Relaxed structures: AlBN2

Hydrostatic pressure was applied to AlBN2. The atoms and the lattice relaxed at each pressure.

AlBN2 (P3m1), at 2 GPa, relaxed in PBEsol (Quantum ESPRESSO):
{"group": "P3m1", "cell": {"a": 2.843, "c": 4.66}, "sites": [["Al", "1c", "2/3", "1/3", 0.5038], ["B", "1a", 0, 0, 0.9862], ["N", "1a", 0, 0, 0.6611], ["N", "1c", "2/3", "1/3", 0.0989]]}

AlBN2 (P3m1), at 4 GPa, relaxed in PBEsol (Quantum ESPRESSO):
{"group": "P3m1", "cell": {"a": 2.835, "c": 4.651}, "sites": [["Al", "1c", "2/3", "1/3", 0.5035], ["B", "1a", 0, 0, 0.9865], ["N", "1a", 0, 0, 0.6612], ["N", "1c", "2/3", "1/3", 0.0989]]}

AlBN2 (P3m1), at 8 GPa, relaxed in PBEsol (Quantum ESPRESSO):
{"group": "P3m1", "cell": {"a": 2.819, "c": 4.633}, "sites": [["Al", "1c", "2/3", "1/3", 0.5029], ["B", "1a", 0, 0, 0.9869], ["N", "1a", 0, 0, 0.6614], ["N", "1c", "2/3", "1/3", 0.0988]]}
